Crystal record: Ba3La (P-6m2)

This crystal was built from Ba3Sr (P-6m2) by replacing Sr by La.

Structure relaxed by PBEsol in our DFT code. Relaxed separately: the hybrid HSE06 (our DFT code).

Computing times, on virtual CPUs of a shared AMD EPYC server
Method | k-points | One run
PBEsol (our DFT code) | 10×10×3 | 32 s on 1 CPU
r2SCAN (our DFT code) | 10×10×3 | 47 s on 1 CPU
HSE06 (our DFT code) | 8×8×3 | 63 s on 4 CPUs
HISS (our DFT code) | 8×8×3 | 58 s on 4 CPUs
One run is the wall time to compute the 4-atom cell from scratch, at fixed geometry with those k-points, plus any analysis of its bands, orbitals and charges, which differs between methods.

PBEsol: This metal's shear constants change too much with the k-mesh or smearing to give. The resistivity is only the part that phonons cause in a perfect, ordered crystal, by the Boltzmann equation with harmonic phonons and no thermal expansion. In tests, half of 74 compounds measured 1.1 to 2 times r2SCAN's value, or 1.2 to 2.1 times PBEsol's, in part from their defects. A quarter measured more, carbides often several times as much, and a few about a third less than was computed. With a mean free path under about 3 nm a real metal's resistivity begins to saturate. That is left out, and may be why PBEsol puts titanium's and vanadium's about 25% high. Vanadium's is 60% high in r2SCAN, which makes its coupling too strong. The mean over directions is the inverse of the mean conductivity, and is near a polycrystal's value. HSE06 tends to make a metal's bands too wide and its moments too large, so a GGA is often nearer to measurement.

The crystal is hexagonal (P-6m2). Its primitive cell in extended XYZ format, in Å:
4
Lattice="4.1203 0 0 -2.0602 3.5683 0 0 0 13.3753" pbc="T T T"
La 0 0 6.688
Ba 0 0 0
Ba 0 2.379 3.61
Ba 0 2.379 9.765

Property | Method and value
Formation energy (eV/atom) | PBEsol gives 0.113, HSE06 gives 0.135
Volume per atom (Å³) | PBEsol gives 49.16, HSE06 gives 56.37
Resistivity from phonons at 300 K (mean over directions), in μΩ cm | PBEsol gives 88
Bulk modulus (GPa) | PBEsol gives 12, HSE06 gives 11

It has no band gap in PBEsol, and the states at the Fermi level are mainly Ba d and La d. It has none in HSE06 or HISS either. r2SCAN in our DFT code disagrees on the resistivity from phonons at 300 K (mean over directions), giving 124 μΩ cm.

At 0 K, PBEsol finds no imaginary vibration in a supercell of 128 atoms, though local-orbital PBEsol in the program SIESTA finds a vibration that is very soft or unstable. In PBEsol it is unstable against its elements.